Crystal record: SnSi7Ge8 (F-43m)

The starting structure is that of SiGe (F-43m), with 1/8 of the Si replaced by Sn in one ordered arrangement.

Method
The DFT code relaxed the cell in LDA, with the DFT code's soft PAW datasets, plane waves to 420 eV, Gaussian smearing of 0.1 eV. That geometry also served for the hybrid HSE06. A copy was also relaxed with the machine-learned potential MACE-MPA-0.

Computing times, on virtual CPUs of a shared Intel Xeon (Granite Rapids) server
Method | k-points | One run
LDA | 5×5×5 | 1.7 min on 1 CPU
r2SCAN | 5×5×5 | 86 s on 1 CPU
HSE06 | 3×3×3 | 4.2 min on 2 CPUs
MACE-MPA-0 | n/a | under 1 s on 1 CPU
One run is the wall time to compute the 16-atom cell from scratch, at fixed geometry with those k-points, plus any analysis of its bands, orbitals and charges, which differs between methods.

Structure
The crystal is cubic (F-43m). Its primitive cell in POSCAR format:
SnSi7Ge8
1.0
-5.5664 0 5.5664
0 5.5664 5.5664
-5.5664 5.5664 0
Si Ge Sn
7 8 1
Direct
0.7497 0.2503 0.7497
0.7497 0.7497 0.2503
0.7497 0.2503 0.2503
0.75 0.75 0.75
0.2503 0.7497 0.7497
0.2503 0.2503 0.7497
0.2503 0.7497 0.2503
0.8567 0.3811 0.3811
0.8748 0.8748 0.8748
0.8748 0.3756 0.8748
0.8748 0.8748 0.3756
0.3811 0.3811 0.8567
0.3811 0.8567 0.3811
0.3811 0.3811 0.3811
0.3756 0.8748 0.8748
0.25 0.25 0.25

Properties
Band gap (eV): LDA gives 0.35, HSE06 gives 0.96
Formation energy (eV/atom): LDA gives 0.038, MACE-MPA-0 gives 0.051
Volume per atom (Å³): LDA gives 21.56, MACE-MPA-0 gives 22.48
Bulk modulus (GPa): LDA gives 80, MACE-MPA-0 gives 70

In LDA the gap is direct; the valence edge is mainly Ge p and Si p; the conduction edge is mainly Si p and Ge s.

Stability
At 0 K, LDA finds no imaginary vibration at the zone centre. In LDA it is unstable against its elements.